Computed properties of Cd4Sn3S7 (Imm2)

Cd4Sn3S7 was built from Pb4Sn3S7 (Imm2; itself made from PbS by substitution) by replacing Pb by Cd.

Method
We optimised the atoms and lattice with plane-wave r2SCAN in our DFT code, keeping the symmetry. For comparison we relaxed it with PBEsol (our DFT code) and the machine-learned potential PET-OMAD-S.

Computing times, on virtual CPUs of a shared AMD EPYC server
Method | k-points | One run
r2SCAN (our DFT code) | 7×7×7 | 2.1 min on 2 CPUs
r2SCAN (VASP) | 7×7×7 | not given
PBEsol (our DFT code) | 7×7×7 | 3.2 min on 1 CPU
SCAN (VASP) | 7×7×7 | not given
HSE06 (our DFT code) | 7×7×7 | 2.2 min on 16 CPUs
PET-OMAD-S | n/a | under 1 s on 1 CPU
One run is the wall time to compute the 14-atom cell from scratch, at fixed geometry with those k-points, plus any analysis of its bands, orbitals and charges, which differs between methods.

A machine-learned potential finds that this structure, once disturbed, distorts and gains at least 39 meV per atom. The formation energy's elemental references include the S8 molecule. The density of states is a broadened average over interpolated bands, and can be 20% or more from the value at the Fermi level itself.

Structure
data_Cd4Sn3S7
_symmetry_space_group_name_H-M 'Imm2'
_symmetry_Int_Tables_number 44
_cell_length_a 3.941
_cell_length_b 5.677
_cell_length_c 27.734
_cell_angle_alpha 90
_cell_angle_beta 90
_cell_angle_gamma 90
loop_
_atom_site_label
_atom_site_fract_x
_atom_site_fract_y
_atom_site_fract_z
S1 0.5 0 0.3667
S2 0.5 0 0.2139
S3 0.5 0 0.0664
S4 0 0.5 0.4328
S5 0 0.5 0.278
S6 0 0.5 0.1405
S7 0 0.5 0.0018
Sn1 0 0 0.8605
Sn2 0 0 0.2847
Sn3 0 0 0.1402
Cd1 0 0 0.0006
Cd2 0 0 0.7118
Cd3 0 0 0.5694
Cd4 0 0 0.4327

Properties
Property | r2SCAN | PBEsol | PET-OMAD-S
Formation energy (eV/atom) | −0.584 | −0.507 | −0.505
Volume per atom (Å³) | 22.16 | 21.37 | 21.32
Bulk modulus (GPa) | n/a | 72 | 68
Density of states within 0.4 eV of E_F (states/eV per atom) | 0.08 | 0.13 | n/a

It has no band gap in r2SCAN.

Stability
At 0 K, PBEsol finds no imaginary vibration at the zone centre.